Crystal record: Bi2Fe2Al2O9 (Pbam)

The starting structure is Materials Project mp-1229026.

Method
VASP relaxed the atoms and the lattice in PBE+U, with PBE PAW potentials (O, Al, Fe_pv, Bi), a 520 eV cutoff, Gaussian smearing of 0.05 eV, U = 5.3 eV on Fe d and 3×3×4 k-points along the computed cell's own vectors. r2SCAN was run once at that geometry, with no U, from the same starting spins. The spins are collinear and spin–orbit coupling is left out, so no moment has an orbital part. An atom's moment is the part within a sphere round it, so the atoms' moments needn't add up to the cell's. In a test, such moments on V to Ni lay typically 0.2 to 0.4 μB from measured ordered moments. In a test, a search of spin orders like the one below ended with antiparallel spins for three in four known antiferromagnets, and with parallel ones for seven in eight ferromagnets.

Computing times, on virtual CPUs of a shared server
Method | k-points | Work | Runs | Total CPU time
PBE+U (VASP) | 3×3×4 | 1 cell of 30 atoms, relaxed | 6 | 2.4 h
r2SCAN (VASP) | 3×3×4 | 1 cell of 30 atoms, fixed geometry | 1 | 47 min
A total includes any relaxation, mostly from another method's geometry, and further runs for band edges, spin states, other properties or references, whose cells and meshes can differ.

The PBE+U formation energy is against the pure elements, each relaxed by the same method but with no U on Fe. It includes the fitted corrections of Wang et al. (2021) that the Materials Project uses: −0.687 eV for each O and −2.256 eV for each Fe. In a test on known compounds, such values lay typically 0.05 eV per atom from measured enthalpies, and over 0.18 in one case of ten. It doesn't show whether the crystal is stable against other compounds.

Results
Property | Method and value
Net spin moment of the 30-atom cell | PBE+U gives 0.00 μB, r2SCAN gives 0.00 μB
Formation energy | PBE+U gives −2.271 eV/atom
Volume | PBE+U gives 13.42 Å³ per atom

In PBE+U the state given has antiparallel spins that cancel, and a gap at the computed k-points. Its spins started with sizes of 5 μB on Fe. The crystal was first relaxed from a start with parallel spins, and two other patterns of signs were then tried at that geometry. The lower lay 11 meV per atom of Fe below the first state, so it was relaxed in its turn and is the one given. The first had parallel spins, with a net moment of 20.00 μB for this cell. An order that wasn't tried may lie lower. The relaxation kept the symmetry of the atoms and their starting spins. Any distortions of under 0.02 Å were then averaged out.

Structure
The crystal is orthorhombic (Pbam). Its 30-atom cell in POSCAR format:
Bi2Fe2Al2O9
1.0
7.9692 0 0
0 8.4622 0
0 0 5.971
O Al Fe Bi
18 4 4 4
Direct
0.8794 0.2811 0.2531
0.1206 0.7189 0.2531
0.3794 0.2189 0.7469
0.6206 0.7811 0.7469
0.1206 0.7189 0.7469
0.8794 0.2811 0.7469
0.6206 0.7811 0.2531
0.3794 0.2189 0.2531
0.6537 0.0572 0
0.3463 0.9428 0
0.1537 0.4428 0
0.8463 0.5572 0
0.5 0.5 0.5
0 0 0.5
0.6472 0.0874 0.5
0.3528 0.9126 0.5
0.1472 0.4126 0.5
0.8528 0.5874 0.5
0.8583 0.1569 0.5
0.1417 0.8431 0.5
0.3583 0.3431 0.5
0.6417 0.6569 0.5
0 0.5 0.2638
0.5 0 0.7362
0 0.5 0.7362
0.5 0 0.2638
0.6843 0.3179 0
0.3157 0.6821 0
0.1843 0.1821 0
0.8157 0.8179 0

Spin moments in μB, in the same order of atoms:
PBE+U: 0.07 0.07 0.07 0.07 −0.07 −0.07 −0.07 −0.07 0.00 0.00 0.00 0.00 0.00 0.00 0.00 0.00 0.00 0.00 0.00 0.00 0.00 0.00 4.30 4.30 −4.30 −4.30 0.00 0.00 0.00 0.00
r2SCAN: 0.09 0.09 0.09 0.09 −0.09 −0.09 −0.09 −0.09 0.00 0.00 0.00 0.00 0.00 0.00 0.00 0.00 0.00 0.00 0.00 0.00 0.00 0.00 4.13 4.13 −4.13 −4.13 0.00 0.00 0.00 0.00

Experiment
The measured lattice constant c is 5.8535 Å (quoted by Ottinger, 2012), while PBE+U gives 5.971 Å. The measured lattice constant a is 7.8611 Å (quoted by Ottinger, 2012), while PBE+U gives 7.969 Å. The measured lattice constant b is 8.2753 Å (quoted by Ottinger, 2012), while PBE+U gives 8.462 Å.